Relaxed structures: Cu2SiO4

In Cu2SiO4, every Cu atom was replaced by Mn, Fe, Co or Zn. Each began in the structure of Cu2SiO4, and the atoms and the lattice relaxed within its symmetry.

Cu2SiO4 (I-42m), relaxed in LDA (VASP):
{"group": "I-42m", "cell": {"a": 5.083, "c": 5.776}, "sites": [["Cu", "4d", 0, 0.5, 0.25], ["O", "8i", 0.1881, 0.1881, 0.6612], ["Si", "2b", 0, 0, 0.5]]}

Fe2SiO4 (I-42m), held on the lattice of Cu2SiO4, spin-polarized, relaxed in LDA (VASP):
{"group": "I-42m", "cell": {"a": 5.083, "c": 5.776}, "sites": [["Fe", "4d", 0, 0.5, 0.25], ["O", "8i", 0.1857, 0.1857, 0.6618], ["Si", "2b", 0, 0, 0.5]]}
